Relaxed structures: Sc2RhZn

Films of Sc2RhZn with (110) faces were cut to different thicknesses. Each has the bulk's composition, and bare surfaces. The in-plane lattice was held at the bulk's, and all atoms relaxed.

Sc2RhZn (P4/mmm), relaxed in r2SCAN (VASP):
{"group": "P4/mmm", "cell": {"a": 3.24, "c": 6.719}, "sites": [["Rh", "1c", 0.5, 0.5, 0], ["Sc", "2g", 0, 0, 0.2373], ["Zn", "1d", 0.5, 0.5, 0.5]]}

Sc2RhZn (P4/mmm), relaxed in PBEsol (VASP):
{"group": "P4/mmm", "cell": {"a": 3.221, "c": 6.615}, "sites": [["Rh", "1c", 0.5, 0.5, 0], ["Sc", "2g", 0, 0, 0.2379], ["Zn", "1d", 0.5, 0.5, 0.5]]}

The (110) surface of Sc2RhZn (P4/mmm), 4.6 Å film, relaxed in r2SCAN (VASP):
8
Lattice="6.7193 0 0 0 4.5825 0 0 0 15.2804" pbc="T T F"
Sc 1.522 2.291 6.461
Sc 5.197 2.291 6.461
Rh 0 0 6.684
Zn 3.36 0 6.738
Zn 3.36 2.291 8.542
Rh 0 2.291 8.596
Sc 1.522 0 8.819
Sc 5.197 0 8.819

The (110) surface of Sc2RhZn (P4/mmm), 4.6 Å film, relaxed in PBEsol (VASP):
8
Lattice="6.6153 0 0 0 4.5545 0 0 0 15.2804" pbc="T T F"
Sc 1.504 2.277 6.468
Sc 5.111 2.277 6.468
Rh 0 0 6.698
Zn 3.308 0 6.73
Rh 0 2.277 8.582
Zn 3.308 2.277 8.551
Sc 1.504 0 8.812
Sc 5.111 0 8.812

The (110) surface of Sc2RhZn (P4/mmm), 6.8 Å film, relaxed in r2SCAN (VASP):
12
Lattice="6.7193 0 0 0 4.5825 0 0 0 17.5609" pbc="T T F"
Sc 1.558 2.291 6.455
Sc 5.161 2.291 6.455
Zn 3.36 0 6.601
Rh 0 0 6.675
Sc 1.569 0 8.78
Sc 5.15 0 8.78
Rh 0 2.291 8.78
Zn 3.36 2.291 8.78
Rh 0 0 10.885
Zn 3.36 0 10.959
Sc 1.558 2.291 11.106
Sc 5.161 2.291 11.106

The (110) surface of Sc2RhZn (P4/mmm), 6.8 Å film, relaxed in PBEsol (VASP):
12
Lattice="6.6153 0 0 0 4.5545 0 0 0 17.5609" pbc="T T F"
Sc 1.535 2.277 6.476
Sc 5.08 2.277 6.476
Zn 3.308 0 6.611
Rh 0 0 6.695
Sc 1.557 0 8.78
Sc 5.058 0 8.78
Rh 0 2.277 8.78
Zn 3.308 2.277 8.78
Rh 0 0 10.866
Zn 3.308 0 10.95
Sc 1.535 2.277 11.085
Sc 5.08 2.277 11.085

The (110) surface of Sc2RhZn (P4/mmm), 9.1 Å film, relaxed in r2SCAN (VASP):
16
Lattice="6.7193 0 0 0 4.5825 0 0 0 19.8413" pbc="T T F"
Sc 1.543 2.291 6.42
Sc 5.177 2.291 6.42
Zn 3.36 0 6.614
Rh 0 0 6.708
Zn 3.36 2.291 8.621
Rh 0 2.291 8.737
Sc 1.597 0 8.798
Sc 5.122 0 8.798
Sc 1.597 2.291 11.043
Sc 5.122 2.291 11.043
Rh 0 0 11.104
Zn 3.36 0 11.22
Rh 0 2.291 13.133
Zn 3.36 2.291 13.227
Sc 1.543 0 13.421
Sc 5.177 0 13.421

The (110) surface of Sc2RhZn (P4/mmm), 9.1 Å film, relaxed in PBEsol (VASP):
16
Lattice="6.6153 0 0 0 4.5545 0 0 0 19.8413" pbc="T T F"
Sc 1.519 2.277 6.443
Sc 5.096 2.277 6.443
Zn 3.308 0 6.637
Rh 0 0 6.735
Zn 3.308 2.277 8.637
Rh 0 2.277 8.739
Sc 1.576 0 8.808
Sc 5.04 0 8.808
Sc 1.576 2.277 11.033
Sc 5.04 2.277 11.033
Rh 0 0 11.102
Zn 3.308 0 11.205
Rh 0 2.277 13.106
Zn 3.308 2.277 13.204
Sc 1.519 0 13.398
Sc 5.096 0 13.398
